Relaxed structures: Ga4TeSe3

In Ga4TeSe3, a fraction x of the Se atoms was replaced by S. Every composition used one cell of 16 atoms with 6 of these sites, and the atoms and the lattice relaxed.

Ga4TeSe3 (P3m1), relaxed in PBE+D3(BJ):
{"group": "P3m1", "cell": {"a": 3.856, "c": 16.038}, "sites": [["Ga", "1a", 0, 0, 0.4191], ["Ga", "1a", 0, 0, 0.5717], ["Ga", "1b", "1/3", "2/3", 0.0841], ["Ga", "1b", "1/3", "2/3", 0.9322], ["Se", "1a", 0, 0, 0.1551], ["Se", "1c", "2/3", "1/3", 0.3484], ["Se", "1c", "2/3", "1/3", 0.6429], ["Te", "1a", 0, 0, 0.8464]]}

Ga4TeSe2S (P3m1), relaxed in PBE+D3(BJ):
{"group": "P3m1", "cell": {"a": 3.813, "c": 15.896}, "sites": [["Ga", "1a", 0, 0, 0.4301], ["Ga", "1a", 0, 0, 0.584], ["Ga", "1b", "1/3", "2/3", 0.0635], ["Ga", "1b", "1/3", "2/3", 0.91], ["S", "1a", 0, 0, 0.848], ["Se", "1c", "2/3", "1/3", 0.3569], ["Se", "1c", "2/3", "1/3", 0.6564], ["Te", "1a", 0, 0, 0.1512]]}

Ga8Te2Se3S3 (P3m1), relaxed in PBE+D3(BJ):
{"group": "P3m1", "cell": {"a": 3.791, "c": 31.697}, "sites": [["Ga", "1a", 0, 0, 0.2128], ["Ga", "1a", 0, 0, 0.2901], ["Ga", "1a", 0, 0, 0.7158], ["Ga", "1a", 0, 0, 0.7931], ["Ga", "1b", "1/3", "2/3", 0.0347], ["Ga", "1b", "1/3", "2/3", 0.4543], ["Ga", "1b", "1/3", "2/3", 0.5312], ["Ga", "1b", "1/3", "2/3", 0.9579], ["S", "1a", 0, 0, 0.4229], ["S", "1c", "2/3", "1/3", 0.1814], ["S", "1c", "2/3", "1/3", 0.8242], ["Se", "1a", 0, 0, 0.9211], ["Se", "1c", "2/3", "1/3", 0.3268], ["Se", "1c", "2/3", "1/3", 0.6789], ["Te", "1a", 0, 0, 0.0791], ["Te", "1a", 0, 0, 0.5756]]}

Ga4TeS3 (P3m1), relaxed in PBE+D3(BJ):
{"group": "P3m1", "cell": {"a": 3.724, "c": 15.671}, "sites": [["Ga", "1a", 0, 0, 0.4293], ["Ga", "1a", 0, 0, 0.5858], ["Ga", "1b", "1/3", "2/3", 0.0638], ["Ga", "1b", "1/3", "2/3", 0.9084], ["S", "1a", 0, 0, 0.8428], ["S", "1c", "2/3", "1/3", 0.3636], ["S", "1c", "2/3", "1/3", 0.6507], ["Te", "1a", 0, 0, 0.1556]]}
